Relaxed structures: FePt3Zn2

In FePt3Zn2, every Zn atom was replaced by Mg, Cu or Cd. Each began in the structure of FePt3Zn2, and the atoms and the lattice relaxed within its symmetry.

FePt3Zn2 (P4/mmm), spin-polarized, unstable to distortion according to a learned potential, relaxed in PBEsol (our DFT code):
{"group": "P4/mmm", "cell": {"a": 3.137, "c": 8.49}, "sites": [["Fe", "1a", 0, 0, 0], ["Pt", "1d", 0.5, 0.5, 0.5], ["Pt", "2h", 0.5, 0.5, 0.1638], ["Zn", "2g", 0, 0, 0.3317]]}

FePt3Zn2 (P4/mmm), spin-polarized, unstable to distortion according to a learned potential, relaxed in SOGGA (VASP):
{"group": "P4/mmm", "cell": {"a": 3.122, "c": 8.48}, "sites": [["Fe", "1a", 0, 0, 0], ["Pt", "1d", 0.5, 0.5, 0.5], ["Pt", "2h", 0.5, 0.5, 0.1637], ["Zn", "2g", 0, 0, 0.3315]]}

FePt3Zn2 (P4/mmm), spin-polarized, unstable to distortion according to a learned potential, relaxed in HSE06 (our DFT code):
{"group": "P4/mmm", "cell": {"a": 3.169, "c": 8.58}, "sites": [["Fe", "1a", 0, 0, 0], ["Pt", "1d", 0.5, 0.5, 0.5], ["Pt", "2h", 0.5, 0.5, 0.1643], ["Zn", "2g", 0, 0, 0.3339]]}

FePt3Zn2 (P4/mmm), spin-polarized, unstable to distortion according to a learned potential, relaxed in HSE12s (our DFT code):
{"group": "P4/mmm", "cell": {"a": 3.17, "c": 8.592}, "sites": [["Fe", "1a", 0, 0, 0], ["Pt", "1d", 0.5, 0.5, 0.5], ["Pt", "2h", 0.5, 0.5, 0.1642], ["Zn", "2g", 0, 0, 0.3356]]}

FePt3Mg2 (P4/mmm), spin-polarized, unstable to distortion according to a learned potential, relaxed in PBEsol (our DFT code):
{"group": "P4/mmm", "cell": {"a": 3.182, "c": 8.794}, "sites": [["Fe", "1a", 0, 0, 0], ["Mg", "2g", 0, 0, 0.329], ["Pt", "1d", 0.5, 0.5, 0.5], ["Pt", "2h", 0.5, 0.5, 0.1561]]}

FePt3Mg2 (P4/mmm), spin-polarized, unstable to distortion according to a learned potential, relaxed in SOGGA (VASP):
{"group": "P4/mmm", "cell": {"a": 3.167, "c": 8.784}, "sites": [["Fe", "1a", 0, 0, 0], ["Mg", "2g", 0, 0, 0.3289], ["Pt", "1d", 0.5, 0.5, 0.5], ["Pt", "2h", 0.5, 0.5, 0.1559]]}

FePt3Mg2 (P4/mmm), spin-polarized, unstable to distortion according to a learned potential, relaxed in HSE06 (our DFT code):
{"group": "P4/mmm", "cell": {"a": 3.205, "c": 8.859}, "sites": [["Fe", "1a", 0, 0, 0], ["Mg", "2g", 0, 0, 0.3302], ["Pt", "1d", 0.5, 0.5, 0.5], ["Pt", "2h", 0.5, 0.5, 0.1582]]}

FePt3Mg2 (P4/mmm), spin-polarized, unstable to distortion according to a learned potential, relaxed in HSE12s (our DFT code):
{"group": "P4/mmm", "cell": {"a": 3.211, "c": 8.833}, "sites": [["Fe", "1a", 0, 0, 0], ["Mg", "2g", 0, 0, 0.3321], ["Pt", "1d", 0.5, 0.5, 0.5], ["Pt", "2h", 0.5, 0.5, 0.1589]]}

FePt3Cu2 (P4/mmm), spin-polarized, unstable to distortion according to a learned potential, relaxed in PBEsol (our DFT code):
{"group": "P4/mmm", "cell": {"a": 3.064, "c": 8.54}, "sites": [["Cu", "2g", 0, 0, 0.3343], ["Fe", "1a", 0, 0, 0], ["Pt", "1d", 0.5, 0.5, 0.5], ["Pt", "2h", 0.5, 0.5, 0.1662]]}

FePt3Cu2 (P4/mmm), spin-polarized, unstable to distortion according to a learned potential, relaxed in SOGGA (VASP):
{"group": "P4/mmm", "cell": {"a": 3.048, "c": 8.528}, "sites": [["Cu", "2g", 0, 0, 0.3342], ["Fe", "1a", 0, 0, 0], ["Pt", "1d", 0.5, 0.5, 0.5], ["Pt", "2h", 0.5, 0.5, 0.1662]]}

FePt3Cu2 (P4/mmm), spin-polarized, unstable to distortion according to a learned potential, relaxed in HSE06 (our DFT code):
{"group": "P4/mmm", "cell": {"a": 3.077, "c": 8.722}, "sites": [["Cu", "2g", 0, 0, 0.3368], ["Fe", "1a", 0, 0, 0], ["Pt", "1d", 0.5, 0.5, 0.5], ["Pt", "2h", 0.5, 0.5, 0.1655]]}

FePt3Cu2 (P4/mmm), spin-polarized, unstable to distortion according to a learned potential, relaxed in HSE12s (our DFT code):
{"group": "P4/mmm", "cell": {"a": 3.075, "c": 8.747}, "sites": [["Cu", "2g", 0, 0, 0.3376], ["Fe", "1a", 0, 0, 0], ["Pt", "1d", 0.5, 0.5, 0.5], ["Pt", "2h", 0.5, 0.5, 0.1657]]}

FePt3Cd2 (P4/mmm), spin-polarized, relaxed in PBEsol (our DFT code):
{"group": "P4/mmm", "cell": {"a": 2.866, "c": 11.369}, "sites": [["Cd", "2g", 0, 0, 0.3244], ["Fe", "1a", 0, 0, 0], ["Pt", "1d", 0.5, 0.5, 0.5], ["Pt", "2h", 0.5, 0.5, 0.1448]]}

FePt3Cd2 (P4/mmm), spin-polarized, relaxed in SOGGA (VASP):
{"group": "P4/mmm", "cell": {"a": 2.854, "c": 11.368}, "sites": [["Cd", "2g", 0, 0, 0.3241], ["Fe", "1a", 0, 0, 0], ["Pt", "1d", 0.5, 0.5, 0.5], ["Pt", "2h", 0.5, 0.5, 0.1444]]}

FePt3Cd2 (P4/mmm), spin-polarized, relaxed in HSE06 (our DFT code):
{"group": "P4/mmm", "cell": {"a": 2.939, "c": 11.215}, "sites": [["Cd", "2g", 0, 0, 0.3256], ["Fe", "1a", 0, 0, 0], ["Pt", "1d", 0.5, 0.5, 0.5], ["Pt", "2h", 0.5, 0.5, 0.1435]]}

FePt3Cd2 (P4/mmm), spin-polarized, relaxed in HSE12s (our DFT code):
{"group": "P4/mmm", "cell": {"a": 2.955, "c": 11.127}, "sites": [["Cd", "2g", 0, 0, 0.3262], ["Fe", "1a", 0, 0, 0], ["Pt", "1d", 0.5, 0.5, 0.5], ["Pt", "2h", 0.5, 0.5, 0.1435]]}

FePt3Cd2 (P4/mmm), held on the lattice of FePt3Zn2, spin-polarized, relaxed in r2SCAN (our DFT code):
{"group": "P4/mmm", "cell": {"a": 3.158, "c": 8.542}, "sites": [["Cd", "2g", 0, 0, 0.3272], ["Fe", "1a", 0, 0, 0], ["Pt", "1d", 0.5, 0.5, 0.5], ["Pt", "2h", 0.5, 0.5, 0.1536]]}

FePt3Cd2 (P4/mmm), held on the lattice of FePt3Zn2, spin-polarized, relaxed in PBEsol (our DFT code):
{"group": "P4/mmm", "cell": {"a": 3.137, "c": 8.49}, "sites": [["Cd", "2g", 0, 0, 0.3262], ["Fe", "1a", 0, 0, 0], ["Pt", "1d", 0.5, 0.5, 0.5], ["Pt", "2h", 0.5, 0.5, 0.1527]]}

FePt3Cd2 (P4/mmm), held on the lattice of FePt3Zn2, spin-polarized, relaxed in SOGGA (VASP):
{"group": "P4/mmm", "cell": {"a": 3.122, "c": 8.48}, "sites": [["Cd", "2g", 0, 0, 0.3259], ["Fe", "1a", 0, 0, 0], ["Pt", "1d", 0.5, 0.5, 0.5], ["Pt", "2h", 0.5, 0.5, 0.1521]]}

FePt3Cd2 (P4/mmm), held on the lattice of FePt3Zn2, spin-polarized, relaxed in HSE06 (our DFT code):
{"group": "P4/mmm", "cell": {"a": 3.169, "c": 8.581}, "sites": [["Cd", "2g", 0, 0, 0.3284], ["Fe", "1a", 0, 0, 0], ["Pt", "1d", 0.5, 0.5, 0.5], ["Pt", "2h", 0.5, 0.5, 0.1542]]}

FePt3Cd2 (P4/mmm), held on the lattice of FePt3Zn2, spin-polarized, relaxed in HSE12s (our DFT code):
{"group": "P4/mmm", "cell": {"a": 3.17, "c": 8.592}, "sites": [["Cd", "2g", 0, 0, 0.3295], ["Fe", "1a", 0, 0, 0], ["Pt", "1d", 0.5, 0.5, 0.5], ["Pt", "2h", 0.5, 0.5, 0.1546]]}
